Crystal record: Pt3ZrS5Te3 (P3m1)

Pt3ZrS5Te3 was derived from Hf3ZrS5Te3 (P3m1; itself made from HfS2 by substitution) by replacing Hf by Pt.

The geometry is from r2SCAN+D3(BJ) (our DFT code, 500 eV cutoff) under symmetry constraints. Single-point runs followed with LDA (GPAW). Values from rVV10 (our DFT code) follow a separate relaxation.

Computing times, on virtual CPUs of a shared AMD EPYC server
Method | k-points | One run
r2SCAN+D3(BJ) (our DFT code) | 9×9×1 | 71 s on 1 CPU
rVV10 (our DFT code) | 9×9×1 | 41 s on 1 CPU
LDA (GPAW) | 9×9×1 | not given
r2SCAN (our DFT code) | 9×9×1 | 56 s on 1 CPU
HSE12s (our DFT code) | 5×5×1 | 2.4 min on 2 CPUs
HSE06+D3(BJ) (VASP) | 8×8×1 | not given
One run is the wall time to compute the 12-atom cell from scratch, at fixed geometry with those k-points, plus any analysis of its bands, orbitals and charges, which differs between methods. HSE06+D3(BJ) (VASP) takes its exact exchange from every second k-point along each axis.

The formation energy's elemental references include the S8 molecule. The density of states is a broadened average over interpolated bands, and can be 20% or more from the value at the Fermi level itself.

data_Pt3ZrS5Te3
_symmetry_space_group_name_H-M 'P3m1'
_symmetry_Int_Tables_number 156
_cell_length_a 3.731
_cell_length_b 3.731
_cell_length_c 21.781
_cell_angle_alpha 90
_cell_angle_beta 90
_cell_angle_gamma 120
loop_
_atom_site_label
_atom_site_fract_x
_atom_site_fract_y
_atom_site_fract_z
S1 0.3333 0.6667 0.0728
S2 0.6667 0.3333 0.4399
S3 0.3333 0.6667 0.3353
S4 0.3333 0.6667 0.5441
S5 0.3333 0.6667 0.7897
Zr1 0 0 0.0098
Te1 0.6667 0.3333 0.2129
Te2 0.6667 0.3333 0.6674
Te3 0.6667 0.3333 0.9213
Pt1 0 0 0.2804
Pt2 0 0 0.4923
Pt3 0 0 0.734

Formation energy (eV/atom): r2SCAN+D3(BJ) gives −0.670, rVV10 gives −0.583
Volume per atom (Å³): r2SCAN+D3(BJ) gives 21.88, rVV10 gives 22.74
Bulk modulus (GPa): rVV10 gives 46
Density of states within 0.4 eV of E_F (states/eV per atom): r2SCAN+D3(BJ) gives 0.24, rVV10 gives 0.33, LDA gives 0.31
Shear modulus (GPa): rVV10 gives 27

It has no band gap in r2SCAN+D3(BJ). It has none in HSE06+D3(BJ) either.

At 0 K, r2SCAN+D3(BJ) finds no imaginary vibration at the zone centre.